Crystal record: Nb2Sn3S10 (C2/m)

The starting structure is that of SnS2 (P-3m1), with 2/5 of the Sn replaced by Nb in one ordered arrangement.

Method
Structure relaxed by r2SCAN+D3(BJ) in our DFT code. Also run on that structure: the hybrid HSE06+D3(BJ) (our DFT code). Relaxed separately: rVV10 (our DFT code).

Computing times, on virtual CPUs of a shared AMD EPYC server
Method | k-points | One run
r2SCAN+D3(BJ) (our DFT code) | 6×4×6 | 1.9 min on 1 CPU
r2SCAN+D3(BJ) (VASP) | 6×4×6 | not given
rVV10 (our DFT code) | 6×4×6 | 82 s on 1 CPU
r2SCAN (our DFT code) | 6×4×6 | 91 s on 1 CPU
TASK (VASP) | 6×4×6 | not given
HSE06+D3(BJ) (our DFT code) | 4×2×4 | 71 s on 2 CPUs
HISS (our DFT code) | 4×2×4 | 85 s on 2 CPUs
One run is the wall time to compute the 15-atom cell from scratch, at fixed geometry with those k-points, plus any analysis of its bands, orbitals and charges, which differs between methods.

The formation energy's elemental references include the S8 molecule.

Structure
data_Nb2Sn3S10
_symmetry_space_group_name_H-M 'C2/m'
_symmetry_Int_Tables_number 12
_cell_length_a 32.47
_cell_length_b 3.574
_cell_length_c 5.802
_cell_angle_alpha 90
_cell_angle_beta 90.2
_cell_angle_gamma 90
loop_
_atom_site_label
_atom_site_fract_x
_atom_site_fract_y
_atom_site_fract_z
S1 0.6643 0 0.2282
S2 0.2669 0 0.2538
S3 0.135 0 0.7351
S4 0.0733 0 0.2115
S5 0.4611 0 0.2715
Nb1 0.4015 0 0.0534
Sn1 0.2013 0 0.0068
Sn2 0 0 0

Nb has 6 S at 2.31 to 2.69 Å; Sn has 6 S at 2.51 to 2.70 Å.

Properties
Band gap (eV): r2SCAN+D3(BJ) gives 0.18, HSE06+D3(BJ) gives 0.45, rVV10 gives 0.39
Formation energy (eV/atom): r2SCAN+D3(BJ) gives −0.810, rVV10 gives −0.734
Volume per atom (Å³): r2SCAN+D3(BJ) gives 22.45, rVV10 gives 23.15
Harmonic-mean electron mass (m_e): rVV10 gives 0.628
Harmonic-mean hole mass (m_e): rVV10 gives 0.85

Stability
At 0 K, rVV10 finds it unstable, with imaginary vibration at the zone centre (down to 89i cm⁻¹).